Trigonal Ba2EuSi6 from first principles

This crystal was modelled from Ba2SrSi6 (P-3m1; itself made from BaSi2 by substitution) by replacing Sr by Eu.

How was it computed?
PBEsol: plane-wave DFT (VASP), gave the structure
PET-OMat-S: machine-learned potential, relaxed for itself

Computing times, on virtual CPUs of a shared server
Method | k-points | One run
PBEsol (VASP) | 9×9×2 | 4.6 min on 8 CPUs
PET-OMat-S | n/a | under 1 s on 1 CPU
One run is the wall time to compute the 9-atom cell from scratch, at fixed geometry with those k-points, plus any analysis of its bands, orbitals and charges, which differs between methods.

The density of states is a broadened average over interpolated bands, and can be 20% or more from the value at the Fermi level itself. The orbitals' densities at the program's own Fermi level add up to more than the PBEsol density of states. Two such values in three are over 10% too low, and some by half. PBEsol: Without U the 4f levels lie too near the Fermi level. The spins were started parallel, and another order may lie lower.

Where are the atoms?
{"space_group": "P-3m1 (No. 164)", "abc_angstrom": [4.032, 4.032, 14.671], "angles": [90, 90, 120], "sites": [["Si", "2d", 0.6667, 0.3333, 0.0214], ["Si", "2d", 0.6667, 0.3333, 0.3687], ["Si", "2d", 0.3333, 0.6667, 0.3375], ["Eu", "1b", 0, 0, 0.5], ["Ba", "2c", 0, 0, 0.18]]}

What does the calculation predict?
Property | PBEsol | PET-OMat-S
Formation energy (eV/atom) | −0.469 | −0.391
Spin moment per atom (μB) | 0.77 | n/a
Volume per atom (Å³) | 22.95 | 23.99
Bulk modulus (GPa) | n/a | 53
Density of states at E_F (states/eV per atom) | 0.53 | n/a

It has no band gap in PBEsol, and the states at the Fermi level are mainly Eu f.

What is known of its stability?
At 0 K, PET-OMat-S finds no imaginary vibration in a supercell of 36 atoms.